Relaxed structures: Fe4Pt4Ni

Hydrostatic pressure was applied to Fe4Pt4Ni. The atoms and the lattice relaxed at each pressure.

Fe4Pt4Ni (I4/mmm), spin-polarized, relaxed in HSE06:
{"group": "I4/mmm", "cell": {"a": 8.214, "c": 3.719}, "sites": [["Fe", "8i", 0, 0.3274, 0], ["Ni", "2a", 0, 0, 0], ["Pt", "8h", 0.1647, 0.1647, 0.5]]}

Fe4Pt4Ni (I4/mmm), at 4 GPa, spin-polarized, relaxed in PBEsol:
{"group": "I4/mmm", "cell": {"a": 8.017, "c": 3.617}, "sites": [["Fe", "8i", 0, 0.3383, 0], ["Ni", "2a", 0, 0, 0], ["Pt", "8h", 0.1654, 0.1654, 0.5]]}

Fe4Pt4Ni (I4/mmm), at 4 GPa, spin-polarized, relaxed in HSE06:
{"group": "I4/mmm", "cell": {"a": 8.166, "c": 3.688}, "sites": [["Fe", "8i", 0, 0.3283, 0], ["Ni", "2a", 0, 0, 0], ["Pt", "8h", 0.1645, 0.1645, 0.5]]}

Fe4Pt4Ni (I4/mmm), at 8 GPa, spin-polarized, relaxed in PBEsol:
{"group": "I4/mmm", "cell": {"a": 7.979, "c": 3.594}, "sites": [["Fe", "8i", 0, 0.339, 0], ["Ni", "2a", 0, 0, 0], ["Pt", "8h", 0.1654, 0.1654, 0.5]]}

Fe4Pt4Ni (I4/mmm), at 8 GPa, spin-polarized, relaxed in HSE06:
{"group": "I4/mmm", "cell": {"a": 8.126, "c": 3.657}, "sites": [["Fe", "8i", 0, 0.3292, 0], ["Ni", "2a", 0, 0, 0], ["Pt", "8h", 0.1644, 0.1644, 0.5]]}

Fe4Pt4Ni (I4/mmm), at 16 GPa, spin-polarized, relaxed in PBEsol:
{"group": "I4/mmm", "cell": {"a": 7.904, "c": 3.559}, "sites": [["Fe", "8i", 0, 0.34, 0], ["Ni", "2a", 0, 0, 0], ["Pt", "8h", 0.1655, 0.1655, 0.5]]}

Fe4Pt4Ni (I4/mmm), at 16 GPa, spin-polarized, relaxed in HSE06:
{"group": "I4/mmm", "cell": {"a": 8.059, "c": 3.598}, "sites": [["Fe", "8i", 0, 0.3308, 0], ["Ni", "2a", 0, 0, 0], ["Pt", "8h", 0.1641, 0.1641, 0.5]]}
